Relaxed structures: Sb4Se3Te3

In Sb4Se3Te3, every Sb atom was replaced by Sc, Ga or Bi. Each began in the structure of Sb4Se3Te3, and the atoms and the lattice relaxed within its symmetry.

Sb4Se3Te3 (C2/m), relaxed in rev-vdW-DF2 (VASP):
{"group": "C2/m", "cell": {"a": 20.21, "b": 4.186, "c": 7.204, "beta": 95.84}, "sites": [["Sb", "4i", 0.0945, 0.5, 0.1881], ["Sb", "4i", 0.0989, 0, 0.6944], ["Se", "2a", 0, 0, 0], ["Se", "4i", 0.1692, 0, 0.3802], ["Te", "2d", 0, 0.5, 0.5], ["Te", "4i", 0.1885, 0.5, 0.8821]]}

Bi4Se3Te3 (C2/m), relaxed in rev-vdW-DF2 (VASP):
{"group": "C2/m", "cell": {"a": 20.459, "b": 4.294, "c": 7.399, "beta": 95.92}, "sites": [["Bi", "4i", 0.0966, 0.5, 0.1894], ["Bi", "4i", 0.1, 0, 0.6956], ["Se", "2a", 0, 0, 0], ["Se", "4i", 0.1712, 0, 0.3803], ["Te", "2d", 0, 0.5, 0.5], ["Te", "4i", 0.1891, 0.5, 0.884]]}

Ga4Se3Te3 (C2/m), held on the lattice of Sb4Se3Te3, relaxed in rev-vdW-DF2 (VASP):
{"group": "C2/m", "cell": {"a": 20.187, "b": 4.185, "c": 7.205, "beta": 95.8}, "sites": [["Ga", "4i", 0.0844, 0.5, 0.1734], ["Ga", "4i", 0.1007, 0, 0.6511], ["Se", "2a", 0, 0, 0], ["Se", "4i", 0.1495, 0, 0.3425], ["Te", "2d", 0, 0.5, 0.5], ["Te", "4i", 0.1593, 0.5, 0.861]]}
